Tetragonal NbMo4Pt2Cu from first principles

The starting structure is that of Mo3Pt (Pm-3n), with 1/6 of the Mo replaced by Nb and 1/6 of the Mo replaced by Cu in one ordered arrangement.

The geometry is from r2SCAN (our DFT code, 500 eV cutoff) under symmetry constraints. Values from the hybrid HSE06 (our DFT code), PBEsol (our DFT code) and the machine-learned potential MACE-MPA-0 follow a separate relaxation.

Computing times, on virtual CPUs of a shared AMD EPYC server
Method | k-points | One run
r2SCAN (our DFT code) | 8×8×8 | 96 s on 1 CPU
r2SCAN (VASP) | 8×8×8 | not given
PBEsol (our DFT code) | 8×8×8 | 53 s on 1 CPU
r2SCAN+SOC (our DFT code) | 8×8×8 | 2 min on 2 CPUs
HSE06 (our DFT code) | 7×7×7 | 50 s on 8 CPUs
HISS (our DFT code) | 7×7×7 | 66 s on 8 CPUs
MACE-MPA-0 | n/a | under 1 s on 1 CPU
One run is the wall time to compute the 8-atom cell from scratch, at fixed geometry with those k-points, plus any analysis of its bands, orbitals and charges, which differs between methods.

HSE06 tends to make a metal's bands too wide and its moments too large, so a GGA is often nearer to measurement. The density of states is a broadened average over interpolated bands, and can be 20% or more from the value at the Fermi level itself.

The crystal is tetragonal, P-4m2 (No. 115), with a = 4.943 Å, c = 5.031 Å. Its sites are Cu 1d (0, 0, 1/2); Nb 1a (0, 0, 0); Mo 4k (1/2, 0.247, 0.255); Pt 2g (0, 1/2, 0.266).

Formation energy (eV/atom): r2SCAN gives −0.133, HSE06 gives −0.121, PBEsol gives −0.135, MACE-MPA-0 gives −0.123
Volume per atom (Å³): r2SCAN gives 15.36, HSE06 gives 15.17, PBEsol gives 15.10, MACE-MPA-0 gives 15.71
Bulk modulus (GPa): PBEsol gives 263, MACE-MPA-0 gives 226
Density of states at E_F (states/eV per atom): r2SCAN gives 0.72, HSE06 gives 0.53, PBEsol gives 0.75
Shear modulus (GPa): PBEsol gives 79, MACE-MPA-0 gives 51
Debye temperature from elasticity (K): PBEsol gives 336, MACE-MPA-0 gives 274
Highest phonon at Γ (cm⁻¹): HSE06 gives 303, PBEsol gives 304, MACE-MPA-0 gives 252

It has no band gap in r2SCAN, and the states at the Fermi level are mainly Mo d. It has none in HSE06 or HISS either.

At 0 K, PBEsol finds an imaginary vibration in a supercell of 144 atoms, which may only come from too few k-points, though HSE06 finds no imaginary vibration at the zone centre.